Au2PtSnO4 (P-3m1)

Au2PtSnO4 was derived from Ag2PbSnO4 (P-3m1; itself made from ScAgO2 by substitution) by replacing Ag by Au, then replacing Pb by Pt.

Structure relaxed by PBE in the program VASP. Relaxed separately: the machine-learned potential MACE-MPA-0.

Computing times, on virtual CPUs of a shared server
Method | k-points | One run
PBE (VASP) | 11×11×3 | 3.1 min on 1 CPU
r2SCAN (VASP) | 11×11×3 | 7.6 min on 1 CPU
MACE-MPA-0 | n/a | under 1 s on 1 CPU
One run is the wall time to compute the 8-atom cell from scratch, at fixed geometry with those k-points, plus any analysis of its bands, orbitals and charges, which differs between methods.

A machine-learned potential finds that this structure, once disturbed, distorts and gains at least 79 meV per atom. Relaxed with PBE (GPAW) in place of PBE (VASP), this cell has proportions that differ by 3%, so its geometry is uncertain. The density of states is a broadened average over interpolated bands, and can be 20% or more from the value at the Fermi level itself.

{"space_group": "P-3m1 (No. 164)", "abc_angstrom": [3.431, 3.431, 12.161], "angles": [90, 90, 120], "sites": [["O", "2d", 0.3333, 0.6667, 0.43], ["O", "2d", 0.3333, 0.6667, 0.0884], ["Au", "2d", 0.3333, 0.6667, 0.2611], ["Sn", "1a", 0, 0, 0], ["Pt", "1b", 0, 0, 0.5]]}

Formation energy (eV/atom): PBE gives −0.452, MACE-MPA-0 gives −0.622
Volume per atom (Å³): PBE gives 15.50, MACE-MPA-0 gives 15.26
Bulk modulus (GPa): MACE-MPA-0 gives 104
Density of states at E_F (states/eV per atom): PBE gives 0.33

It has no band gap in PBE, and the states at the Fermi level are mainly Pt d and O p.

At 0 K, MACE-MPA-0 finds a vibration that is very soft or unstable.